Relaxed structures: Co3Cu

The amount of Pd in Co3Cu was varied, by putting it in place of one Cu atom in cells of 32 and 16 atoms. In each cell the atoms and the lattice relaxed.

Co3Cu (P-6m2), spin-polarized, relaxed in r2SCAN:
{"group": "P-6m2", "cell": {"a": 2.476, "c": 16.471}, "sites": [["Co", "1c", "1/3", "2/3", 0], ["Co", "1d", "1/3", "2/3", 0.5], ["Co", "2h", "1/3", "2/3", 0.2431], ["Co", "2i", "2/3", "1/3", 0.1235], ["Cu", "2i", "2/3", "1/3", 0.3715]]}

Co3Cu (P-6m2), spin-polarized, relaxed in r2SCAN+rVV10:
{"group": "P-6m2", "cell": {"a": 2.467, "c": 16.406}, "sites": [["Co", "1c", "1/3", "2/3", 0], ["Co", "1d", "1/3", "2/3", 0.5], ["Co", "2h", "1/3", "2/3", 0.2433], ["Co", "2i", "2/3", "1/3", 0.1235], ["Cu", "2i", "2/3", "1/3", 0.3716]]}

Co3Cu (P-6m2), spin-polarized, relaxed in HISS:
{"group": "P-6m2", "cell": {"a": 2.555, "c": 17.559}, "sites": [["Co", "1c", "1/3", "2/3", 0], ["Co", "1d", "1/3", "2/3", 0.5], ["Co", "2h", "1/3", "2/3", 0.2468], ["Co", "2i", "2/3", "1/3", 0.1225], ["Cu", "2i", "2/3", "1/3", 0.3745]]}

Pd substituting for Cu in Co3Cu (P-6m2), 12.5% Pd, spin-polarized, relaxed in r2SCAN:
{"group": "P3m1", "cell": {"a": 4.968, "c": 16.527}, "sites": [["Co", "1a", 0, 0, 0.122], ["Co", "1a", 0, 0, 0.8763], ["Co", "1b", "1/3", "2/3", 0.243], ["Co", "1b", "1/3", "2/3", 0.5008], ["Co", "1b", "1/3", "2/3", 0.7576], ["Co", "1b", "1/3", "2/3", 0.9999], ["Co", "3d", 0.0004, 0.5002, 0.8765], ["Co", "3d", 0.0019, 0.501, 0.1218], ["Co", "3d", 0.3334, 0.1667, 0.7577], ["Co", "3d", 0.3336, 0.1668, 0.9997], ["Co", "3d", 0.3367, 0.1684, 0.5023], ["Co", "3d", 0.3372, 0.1686, 0.2405], ["Cu", "1a", 0, 0, 0.6297], ["Cu", "3d", 0.0003, 0.5002, 0.6298], ["Cu", "3d", 0.5003, 0.0005, 0.3716], ["Pd", "1a", 0, 0, 0.3709]]}

Pd substituting for Cu in Co3Cu (P-6m2), 12.5% Pd, spin-polarized, relaxed in PBEsol:
{"group": "P3m1", "cell": {"a": 4.942, "c": 16.258}, "sites": [["Co", "1a", 0, 0, 0.1215], ["Co", "1a", 0, 0, 0.8775], ["Co", "1b", "1/3", "2/3", 0.2418], ["Co", "1b", "1/3", "2/3", 0.5008], ["Co", "1b", "1/3", "2/3", 0.758], ["Co", "1b", "1/3", "2/3", 0.9993], ["Co", "3d", 0.001, 0.5005, 0.1213], ["Co", "3d", 0.3333, 0.1666, 0.7578], ["Co", "3d", 0.3333, 0.1666, 0.9994], ["Co", "3d", 0.3369, 0.1684, 0.2406], ["Co", "3d", 0.3377, 0.1689, 0.5024], ["Co", "3d", 0.5, 0.0001, 0.8772], ["Cu", "1a", 0, 0, 0.6291], ["Cu", "3d", 0.0005, 0.5002, 0.6296], ["Cu", "3d", 0.5001, 0.0003, 0.3718], ["Pd", "1a", 0, 0, 0.3721]]}

Pd substituting for Cu in Co3Cu (P-6m2), 12.5% Pd, spin-polarized, relaxed in r2SCAN+rVV10:
{"group": "P3m1", "cell": {"a": 4.952, "c": 16.457}, "sites": [["Co", "1a", 0, 0, 0.122], ["Co", "1a", 0, 0, 0.8762], ["Co", "1b", "1/3", "2/3", 0.2434], ["Co", "1b", "1/3", "2/3", 0.5007], ["Co", "1b", "1/3", "2/3", 0.7573], ["Co", "1b", "1/3", "2/3", 0], ["Co", "3d", 0.0004, 0.5002, 0.8764], ["Co", "3d", 0.0022, 0.5011, 0.1218], ["Co", "3d", 0.3334, 0.1667, 0.7575], ["Co", "3d", 0.3336, 0.1668, 0.9997], ["Co", "3d", 0.3369, 0.1685, 0.5023], ["Co", "3d", 0.3375, 0.1687, 0.2408], ["Cu", "1a", 0, 0, 0.6295], ["Cu", "3d", 0.0003, 0.5002, 0.6297], ["Cu", "3d", 0.5003, 0.0006, 0.3717], ["Pd", "1a", 0, 0, 0.371]]}

Pd substituting for Cu in Co3Cu (P-6m2), 25% Pd, spin-polarized, relaxed in r2SCAN:
16
Lattice="2.5043 0 0 -1.2522 2.1688 0 0 0 32.9961" pbc="T T T"
Co 1.252 0.723 1.931
Co 0 1.446 3.896
Pd 1.252 0.723 6.121
Co 0 1.446 8.367
Cu 1.252 0.723 10.468
Co 0 1.446 12.572
Co 1.252 0.723 14.524
Co 0 1.446 16.544
Co 1.252 0.723 18.563
Co 0 1.446 20.518
Cu 1.252 0.723 22.624
Co 0 1.446 24.731
Cu 1.252 0.723 26.838
Co 0 1.446 28.945
Co 1.252 0.723 30.893
Co 0 1.446 32.933

Pd substituting for Cu in Co3Cu (P-6m2), 25% Pd, spin-polarized, relaxed in PBEsol:
16
Lattice="2.4902 0 0 -1.2451 2.1566 0 0 0 32.4652" pbc="T T T"
Co 1.245 0.719 1.887
Co 0 1.438 3.829
Pd 1.245 0.719 6.04
Co 0 1.438 8.237
Cu 1.245 0.719 10.3
Co 0 1.438 12.378
Co 1.245 0.719 14.309
Co 0 1.438 16.284
Co 1.245 0.719 18.259
Co 0 1.438 20.191
Cu 1.245 0.719 22.267
Co 0 1.438 24.33
Cu 1.245 0.719 26.393
Co 0 1.438 28.47
Co 1.245 0.719 30.401
Co 0 1.438 32.38

Pd substituting for Cu in Co3Cu (P-6m2), 25% Pd, spin-polarized, relaxed in r2SCAN+rVV10:
16
Lattice="2.496 0 0 -1.248 2.1616 0 0 0 32.8636" pbc="T T T"
Co 1.248 0.721 1.924
Co 0 1.441 3.885
Pd 1.248 0.721 6.099
Co 0 1.441 8.334
Cu 1.248 0.721 10.424
Co 0 1.441 12.518
Co 1.248 0.721 14.465
Co 0 1.441 16.478
Co 1.248 0.721 18.489
Co 0 1.441 20.439
Cu 1.248 0.721 22.534
Co 0 1.441 24.631
Cu 1.248 0.721 26.728
Co 0 1.441 28.824
Co 1.248 0.721 30.767
Co 0 1.441 32.801
